Computed properties of Ca3NF3 (P21/m)

Ca3NF3 was built from Ba3NF3 (P21/m) by replacing Ba by Ca.

Method
The geometry is from HSE06 (our DFT code, 420 eV cutoff) under symmetry constraints. Single-point runs followed with MS1 (VASP). Values from r2SCAN (our DFT code) and the machine-learned potential PET-MAD-S 1.6 follow a separate relaxation.

Computing times, on virtual CPUs of a shared AMD EPYC server
Method | k-points | One run
HSE06 (our DFT code) | 3×4×2 | 75 s on 1 CPU
r2SCAN (our DFT code) | 4×7×3 | 74 s on 1 CPU
MS1 (VASP) | 4×7×3 | not given
GLLB-SC (GPAW) | 4×7×3 | not given
PET-MAD-S 1.6 | n/a | 1.2 s on 1 CPU
One run is the wall time to compute the 14-atom cell from scratch, at fixed geometry with those k-points, plus any analysis of its bands, orbitals and charges, which differs between methods. Semilocal runs correct the energies, forces and stresses of HSE06 (our DFT code) for a coarse k-mesh, and a single run's time leaves them out.

MS1 is a meta-GGA “made simple”, with one fitted parameter. MS1 typically makes a semiconductor's gap 0.6 eV too narrow. The HSE06 k-mesh is coarse, which can put its gap about 0.05 eV off.

Structure
Monoclinic, P21/m (No. 11), with a = 6.637 Å, b = 3.548 Å, c = 9.304 Å, β = 101.3°
N 2e (0.833, 1/4, 0.353)
F 2e (0.018, 3/4, 0.114), 2e (0.547, 3/4, 0.106), 2e (0.352, 1/4, 0.386)
Ca 2e (0.079, 3/4, 0.374), 2e (0.778, 1/4, 0.089), 2e (0.400, 1/4, 0.648)

Stability
At 0 K, HSE06 finds no imaginary vibration at the zone centre.

Properties
Property | Method and value
Band gap (eV) | HSE06 gives 3.42, r2SCAN gives 2.63, MS1 gives 2.67
Formation energy (eV/atom) | HSE06 gives −2.906, r2SCAN gives −3.086, PET-MAD-S 1.6 gives −3.115
Volume per atom (Å³) | HSE06 gives 15.35, r2SCAN gives 15.13, PET-MAD-S 1.6 gives 15.21
Bulk modulus (GPa) | PET-MAD-S 1.6 gives 68
Harmonic-mean electron mass (m_e) | r2SCAN gives 0.564, MS1 gives 0.551
Shear modulus (GPa) | PET-MAD-S 1.6 gives 42
Debye temperature from elasticity (K) | PET-MAD-S 1.6 gives 499
Highest TO phonon at Γ (cm⁻¹) | HSE06 gives 511, r2SCAN gives 510, PET-MAD-S 1.6 gives 507

In HSE06 the gap is direct. GLLB-SC in the program GPAW disagrees on the band gap, giving 5.40 eV.